Relaxed structures: HfZr2O6

In HfZr2O6, every Zr atom was replaced by Ti, Sn or Ta. Each began in the structure of HfZr2O6, and the atoms and the lattice relaxed within its symmetry.

HfTa2O6 (P-3m1), relaxed in PBEsol (Quantum ESPRESSO):
{"group": "P-3m1", "cell": {"a": 3.581, "c": 8.212}, "sites": [["Hf", "1a", 0, 0, 0], ["O", "2c", 0, 0, 0.2605], ["O", "2d", "1/3", "2/3", 0.3957], ["O", "2d", "1/3", "2/3", 0.9121], ["Ta", "2d", "1/3", "2/3", 0.653]]}

HfTa2O6 (P-3m1), held on the lattice of HfZr2O6, relaxed in PBEsol (Quantum ESPRESSO):
{"group": "P-3m1", "cell": {"a": 3.569, "c": 8.743}, "sites": [["Hf", "1a", 0, 0, 0], ["O", "2c", 0, 0, 0.2557], ["O", "2d", "1/3", "2/3", 0.4058], ["O", "2d", "1/3", "2/3", 0.9099], ["Ta", "2d", "1/3", "2/3", 0.654]]}
